Relaxed structures: Cu2InAlO4

In Cu2InAlO4, every Al atom was replaced by Sc or Ga. Each began in the structure of Cu2InAlO4, and the atoms and the lattice relaxed within its symmetry.

Cu2InScO4 (P2/m), relaxed in LDA (VASP):
{"group": "P2/m", "cell": {"a": 5.601, "b": 3.225, "c": 5.953, "beta": 107.78}, "sites": [["Cu", "1a", 0, 0, 0], ["Cu", "1e", 0.5, 0.5, 0], ["In", "1g", 0.5, 0, 0.5], ["O", "2m", 0.0979, 0, 0.318], ["O", "2n", 0.3864, 0.5, 0.6833], ["Sc", "1f", 0, 0.5, 0.5]]}
